Relaxed structures: Ga7P6As

In Ga7P6As, one Ga atom in 14 (site 3 of 3) was replaced by Si, Cd or Sn. All runs used one cell of 28 atoms, in which the atoms and the lattice relaxed.

Ga7P6As (R3), relaxed in r2SCAN+D3(BJ):
{"group": "R3", "cell": {"a": 10.207, "c": 9.451}, "sites": [["As", "3a", 0, 0, 0.4642], ["Ga", "3a", 0, 0, 0.7209], ["Ga", "9b", 0.0494, 0.8053, 0.3779], ["Ga", "9b", 0.142, 0.4283, 0.7151], ["P", "9b", 0.0467, 0.8091, 0.1293], ["P", "9b", 0.1424, 0.4288, 0.466]]}

Si substituting for Ga (site 3 of 3) in Ga7P6As (R3), 1 in 14, relaxed in r2SCAN:
{"group": "R3", "cell": {"a": 10.226, "c": 18.934}, "sites": [["As", "3a", 0, 0, 0.232], ["As", "3a", 0, 0, 0.7351], ["Ga", "3a", 0, 0, 0.3603], ["Ga", "9b", 0.0459, 0.8101, 0.0246], ["Ga", "9b", 0.0496, 0.8109, 0.5232], ["Ga", "9b", 0.1366, 0.4217, 0.8556], ["Ga", "9b", 0.1376, 0.4206, 0.3563], ["P", "9b", 0.0453, 0.8149, 0.8985], ["P", "9b", 0.0454, 0.8081, 0.3988], ["P", "9b", 0.1417, 0.4289, 0.7316], ["P", "9b", 0.145, 0.4294, 0.232], ["Si", "3a", 0, 0, 0.8607]]}

Si substituting for Ga (site 3 of 3) in Ga7P6As (R3), 1 in 14, relaxed in PBEsol:
{"group": "R3", "cell": {"a": 10.202, "c": 18.896}, "sites": [["As", "3a", 0, 0, 0.232], ["As", "3a", 0, 0, 0.7349], ["Ga", "3a", 0, 0, 0.3604], ["Ga", "9b", 0.0457, 0.8102, 0.0246], ["Ga", "9b", 0.0498, 0.8109, 0.5231], ["Ga", "9b", 0.1365, 0.4213, 0.8556], ["Ga", "9b", 0.1375, 0.4203, 0.3562], ["P", "9b", 0.0452, 0.8145, 0.8987], ["P", "9b", 0.0452, 0.8079, 0.3988], ["P", "9b", 0.1416, 0.4289, 0.7316], ["P", "9b", 0.1451, 0.4294, 0.2319], ["Si", "3a", 0, 0, 0.8607]]}

Si substituting for Ga (site 3 of 3) in Ga7P6As (R3), 1 in 14, relaxed in r2SCAN+D3(BJ):
{"group": "R3", "cell": {"a": 10.179, "c": 18.845}, "sites": [["As", "3a", 0, 0, 0.2321], ["As", "3a", 0, 0, 0.7351], ["Ga", "3a", 0, 0, 0.3603], ["Ga", "9b", 0.0458, 0.8101, 0.0246], ["Ga", "9b", 0.0496, 0.8109, 0.5232], ["Ga", "9b", 0.1366, 0.4217, 0.8557], ["Ga", "9b", 0.1377, 0.4206, 0.3563], ["P", "9b", 0.0452, 0.8148, 0.8986], ["P", "9b", 0.0454, 0.808, 0.3988], ["P", "9b", 0.1417, 0.4289, 0.7316], ["P", "9b", 0.145, 0.4294, 0.2319], ["Si", "3a", 0, 0, 0.8607]]}

Cd substituting for Ga (site 3 of 3) in Ga7P6As (R3), 1 in 14, relaxed in r2SCAN:
{"group": "R3", "cell": {"a": 10.286, "c": 19.145}, "sites": [["As", "3a", 0, 0, 0.2325], ["As", "3a", 0, 0, 0.7266], ["Cd", "3a", 0, 0, 0.8608], ["Ga", "3a", 0, 0, 0.3608], ["Ga", "9b", 0.0439, 0.8075, 0.525], ["Ga", "9b", 0.0487, 0.8066, 0.0245], ["Ga", "9b", 0.1384, 0.4228, 0.3541], ["Ga", "9b", 0.1397, 0.4239, 0.8545], ["P", "9b", 0.0491, 0.811, 0.4012], ["P", "9b", 0.0504, 0.7983, 0.9023], ["P", "9b", 0.1389, 0.4281, 0.2307], ["P", "9b", 0.1434, 0.429, 0.7308]]}

Cd substituting for Ga (site 3 of 3) in Ga7P6As (R3), 1 in 14, relaxed in PBEsol:
{"group": "R3", "cell": {"a": 10.255, "c": 19.098}, "sites": [["As", "3a", 0, 0, 0.2325], ["As", "3a", 0, 0, 0.7273], ["Cd", "3a", 0, 0, 0.8612], ["Ga", "3a", 0, 0, 0.3608], ["Ga", "9b", 0.0439, 0.8074, 0.525], ["Ga", "9b", 0.0487, 0.8066, 0.0245], ["Ga", "9b", 0.1384, 0.4226, 0.3541], ["Ga", "9b", 0.1396, 0.4236, 0.8543], ["P", "9b", 0.0491, 0.8109, 0.4013], ["P", "9b", 0.0502, 0.7991, 0.9022], ["P", "9b", 0.139, 0.4282, 0.2307], ["P", "9b", 0.1434, 0.429, 0.7307]]}

Cd substituting for Ga (site 3 of 3) in Ga7P6As (R3), 1 in 14, relaxed in r2SCAN+D3(BJ):
{"group": "R3", "cell": {"a": 10.237, "c": 19.059}, "sites": [["As", "3a", 0, 0, 0.2324], ["As", "3a", 0, 0, 0.7266], ["Cd", "3a", 0, 0, 0.8609], ["Ga", "3a", 0, 0, 0.3607], ["Ga", "9b", 0.0439, 0.8076, 0.525], ["Ga", "9b", 0.0487, 0.8066, 0.0245], ["Ga", "9b", 0.1384, 0.4226, 0.3541], ["Ga", "9b", 0.1397, 0.4238, 0.8544], ["P", "9b", 0.0491, 0.811, 0.4013], ["P", "9b", 0.0504, 0.7983, 0.9023], ["P", "9b", 0.1389, 0.4281, 0.2307], ["P", "9b", 0.1434, 0.429, 0.7308]]}

Sn substituting for Ga (site 3 of 3) in Ga7P6As (R3), 1 in 14, relaxed in r2SCAN:
{"group": "R3", "cell": {"a": 10.317, "c": 19.104}, "sites": [["As", "3a", 0, 0, 0.2325], ["As", "3a", 0, 0, 0.7236], ["Ga", "3a", 0, 0, 0.3608], ["Ga", "9b", 0.0449, 0.8107, 0.5244], ["Ga", "9b", 0.0473, 0.8076, 0.0262], ["Ga", "9b", 0.1348, 0.4175, 0.3546], ["Ga", "9b", 0.1382, 0.4265, 0.8547], ["P", "9b", 0.0473, 0.8101, 0.4004], ["P", "9b", 0.0509, 0.7982, 0.9021], ["P", "9b", 0.1408, 0.4289, 0.2312], ["P", "9b", 0.1428, 0.4293, 0.731], ["Sn", "3a", 0, 0, 0.8597]]}

Sn substituting for Ga (site 3 of 3) in Ga7P6As (R3), 1 in 14, relaxed in PBEsol:
{"group": "R3", "cell": {"a": 10.308, "c": 19.072}, "sites": [["As", "3a", 0, 0, 0.2325], ["As", "3a", 0, 0, 0.7234], ["Ga", "3a", 0, 0, 0.361], ["Ga", "9b", 0.0446, 0.8105, 0.5245], ["Ga", "9b", 0.0473, 0.8075, 0.0262], ["Ga", "9b", 0.1348, 0.4171, 0.3546], ["Ga", "9b", 0.138, 0.4265, 0.8546], ["P", "9b", 0.047, 0.81, 0.4005], ["P", "9b", 0.0512, 0.7976, 0.9021], ["P", "9b", 0.1407, 0.429, 0.2311], ["P", "9b", 0.1428, 0.4294, 0.7308], ["Sn", "3a", 0, 0, 0.8599]]}

Sn substituting for Ga (site 3 of 3) in Ga7P6As (R3), 1 in 14, relaxed in r2SCAN+D3(BJ):
{"group": "R3", "cell": {"a": 10.265, "c": 19.003}, "sites": [["As", "3a", 0, 0, 0.2325], ["As", "3a", 0, 0, 0.7237], ["Ga", "3a", 0, 0, 0.3608], ["Ga", "9b", 0.0449, 0.8107, 0.5244], ["Ga", "9b", 0.0474, 0.8077, 0.0262], ["Ga", "9b", 0.1348, 0.4174, 0.3547], ["Ga", "9b", 0.1381, 0.4264, 0.8546], ["P", "9b", 0.0472, 0.81, 0.4004], ["P", "9b", 0.0509, 0.7982, 0.902], ["P", "9b", 0.1409, 0.4289, 0.2312], ["P", "9b", 0.1428, 0.4293, 0.731], ["Sn", "3a", 0, 0, 0.8597]]}
